Relaxed structures: Ir4Rh

Superlattices of Ir4Rh and Co4Rh were built with (001) interfaces. Each has n planes of Ir and then n of Co, and n was varied. Each stands free: its atoms and lattice relaxed, so the two kinds of layer share one in-plane lattice. The two pure crystals are given unstrained, in the same structure.

Ir4Rh (I4/m), relaxed in r2SCAN (VASP):
{"group": "I4/m", "cell": {"a": 6.076, "c": 3.84}, "sites": [["Ir", "8h", 0.0991, 0.7, 0.5], ["Rh", "2a", 0, 0, 0]]}

Ir4Rh (I4/m), relaxed in PBEsol (VASP):
{"group": "I4/m", "cell": {"a": 6.044, "c": 3.82}, "sites": [["Ir", "8h", 0.0992, 0.7001, 0.5], ["Rh", "2a", 0, 0, 0]]}

Co2Ir2Rh (P4/m), 1 + 1 superlattice, spin-polarized, relaxed in PBEsol (VASP):
{"group": "P4/m", "cell": {"a": 5.881, "c": 3.618}, "sites": [["Co", "4j", 0.2009, 0.3998, 0], ["Ir", "4k", 0.1008, 0.6933, 0.5], ["Rh", "1a", 0, 0, 0], ["Rh", "1d", 0.5, 0.5, 0.5]]}

Co2Ir2Rh (P4/n), 2 + 2 superlattice, spin-polarized, relaxed in PBEsol (VASP):
{"group": "P4/n", "origin": 2, "cell": {"a": 5.934, "c": 7.162}, "sites": [["Co", "8g", 0.0595, 0.8493, 0.1166], ["Ir", "8g", 0.0511, 0.8497, 0.6327], ["Rh", "2c", 0.25, 0.25, 0.105], ["Rh", "2c", 0.25, 0.25, 0.6375]]}

Co4Rh (I4/m), spin-polarized, relaxed in r2SCAN (VASP):
{"group": "I4/m", "cell": {"a": 5.709, "c": 3.577}, "sites": [["Co", "8h", 0.0981, 0.6952, 0.5], ["Rh", "2a", 0, 0, 0]]}
